Relaxed structures: TiNi2Te3

In TiNi2Te3, one Ti atom in 4 was replaced by Zr, Nb or Hf. All runs used one cell of 24 atoms, in which the atoms and the lattice relaxed.

Zr substituting for Ti in TiNi2Te3 (P21/m), 1 in 4, relaxed in r2SCAN+rVV10:
24
Lattice="0 7.6482 0 7.347 -3.8241 0.1222 -4.2981 0 -9.8277" pbc="T T T"
Ni -0.217 -0.956 -8.903
Ni -0.226 2.868 -8.925
Te -1.646 0.955 -8.162
Te -1.646 4.781 -8.162
Te 2.186 -0.956 -8.057
Te 2.167 2.868 -8.079
Ti 0.687 0.959 -6.801
Ti 0.687 4.777 -6.801
Ni 2.026 -0.956 -5.526
Ni 2.016 2.868 -5.518
Te -0.51 2.868 -4.952
Te 3.509 -2.893 -4.855
Te 3.509 0.98 -4.855
Te -0.465 6.692 -4.893
Ni 0.974 0.987 -4.214
Ni 0.974 4.749 -4.214
Zr 2.413 -0.956 -2.858
Ti 2.374 2.868 -2.92
Te 0.837 1.033 -1.616
Te 0.837 4.703 -1.616
Te 4.689 2.868 -1.534
Te 4.843 -0.956 -1.44
Ni 3.284 0.937 -0.783
Ni 3.284 4.799 -0.783

Zr substituting for Ti in TiNi2Te3 (P21/m), 1 in 4, relaxed in rVV10:
24
Lattice="0 7.7512 0 7.4237 -3.8756 0.1489 -4.3768 0 -9.943" pbc="T T T"
Ni -0.237 -0.969 -8.992
Ni -0.245 2.907 -9.009
Te 2.215 -0.969 -8.15
Te -1.704 0.967 -8.228
Te 2.198 2.907 -8.171
Te -1.704 4.847 -8.228
Ti 0.683 0.972 -6.878
Ti 0.683 4.841 -6.878
Ni 2.034 -0.969 -5.579
Ni 2.025 2.907 -5.571
Te -0.565 2.907 -5.017
Te -0.521 6.782 -4.956
Te 3.564 -2.931 -4.876
Te 3.564 0.993 -4.876
Ni 0.962 1.001 -4.248
Ni 0.962 4.812 -4.248
Zr 2.412 -0.969 -2.868
Ti 2.374 2.907 -2.932
Te 0.805 1.046 -1.609
Te 4.745 2.907 -1.561
Te 0.805 4.768 -1.609
Te 4.901 -0.969 -1.471
Ni 3.303 0.95 -0.788
Ni 3.303 4.863 -0.788

Nb substituting for Ti in TiNi2Te3 (P21/m), 1 in 4, relaxed in r2SCAN+rVV10:
24
Lattice="0 7.5554 0 7.3777 -3.7777 0.0901 -4.2748 0 -9.7534" pbc="T T T"
Ni -0.183 -0.944 -8.861
Ni -0.185 2.833 -8.872
Te -1.64 0.946 -8.12
Te -1.64 4.721 -8.12
Te 2.223 -0.944 -8.024
Te 2.219 2.833 -8.032
Ti 0.698 0.946 -6.773
Ti 0.698 4.72 -6.773
Ni 2.081 -0.944 -5.476
Ni 2.069 2.833 -5.48
Te -0.462 2.833 -4.897
Te -0.465 6.611 -4.902
Te 3.575 -2.842 -4.777
Te 3.575 0.953 -4.777
Ni 1.025 0.942 -4.18
Ni 1.025 4.725 -4.18
Nb 2.421 -0.944 -2.875
Ti 2.407 2.833 -2.904
Te 0.864 0.963 -1.62
Te 0.864 4.703 -1.62
Te 4.779 -0.944 -1.538
Te 4.734 2.833 -1.542
Ni 3.276 0.93 -0.807
Ni 3.276 4.736 -0.807

Nb substituting for Ti in TiNi2Te3 (P21/m), 1 in 4, relaxed in rVV10:
24
Lattice="0 7.6576 0 7.4521 -3.8288 0.1154 -4.3499 0 -9.8773" pbc="T T T"
Ni -0.201 -0.957 -8.953
Ni -0.202 2.872 -8.968
Te -1.696 0.96 -8.193
Te -1.696 4.783 -8.193
Te 2.253 -0.957 -8.124
Te 2.249 2.872 -8.132
Ti 0.696 0.96 -6.856
Ti 0.696 4.783 -6.856
Ni 2.085 -0.957 -5.537
Ni 2.077 2.872 -5.537
Te -0.519 2.872 -4.969
Te -0.522 6.7 -4.972
Te 3.627 -2.879 -4.806
Te 3.627 0.965 -4.806
Ni 1.009 0.955 -4.223
Ni 1.009 4.788 -4.223
Nb 2.431 -0.957 -2.889
Ti 2.411 2.872 -2.918
Te 4.842 -0.957 -1.558
Te 0.834 0.976 -1.62
Te 4.793 2.872 -1.569
Te 0.834 4.767 -1.62
Ni 3.296 0.943 -0.811
Ni 3.296 4.8 -0.811

Hf substituting for Ti in TiNi2Te3 (P21/m), 1 in 4, relaxed in r2SCAN+rVV10:
24
Lattice="0 7.6259 0 7.3585 -3.813 0.113 -4.2928 0 -9.8052" pbc="T T T"
Ni -0.197 -0.953 -8.894
Ni -0.208 2.86 -8.908
Te -1.636 0.952 -8.152
Te -1.636 4.768 -8.152
Te 2.187 2.86 -8.062
Te 2.204 -0.953 -8.045
Ti 0.697 0.954 -6.791
Ti 0.697 4.765 -6.791
Ni 2.043 -0.953 -5.506
Ni 2.03 2.86 -5.503
Te -0.497 2.86 -4.94
Te -0.464 6.673 -4.897
Te 3.529 -2.881 -4.83
Te 3.529 0.975 -4.83
Ni 0.988 0.976 -4.203
Ni 0.988 4.744 -4.203
Hf 2.398 -0.953 -2.86
Ti 2.376 2.86 -2.911
Te 0.836 1.017 -1.612
Te 0.836 4.702 -1.612
Te 4.832 -0.953 -1.471
Te 4.697 2.86 -1.537
Ni 3.282 0.93 -0.797
Ni 3.282 4.789 -0.797

Hf substituting for Ti in TiNi2Te3 (P21/m), 1 in 4, relaxed in rVV10:
24
Lattice="0 7.7328 0 7.4337 -3.8664 0.1426 -4.3743 0 -9.9229" pbc="T T T"
Ni -0.221 -0.967 -8.982
Ni -0.231 2.9 -8.993
Te -1.697 0.964 -8.218
Te 2.213 2.9 -8.156
Te -1.697 4.836 -8.218
Te 2.229 -0.967 -8.138
Ti 0.691 0.967 -6.868
Ti 0.691 4.833 -6.868
Ni 2.049 -0.967 -5.558
Ni 2.034 2.9 -5.557
Te -0.554 2.9 -5.006
Te -0.52 6.766 -4.961
Te 3.58 -2.923 -4.855
Te 3.58 0.99 -4.855
Ni 0.974 0.99 -4.237
Ni 0.974 4.809 -4.237
Hf 2.398 -0.967 -2.867
Ti 2.375 2.9 -2.924
Te 0.802 1.032 -1.604
Te 4.751 2.9 -1.562
Te 0.802 4.767 -1.604
Te 4.892 -0.967 -1.497
Ni 3.299 0.943 -0.8
Ni 3.299 4.857 -0.8
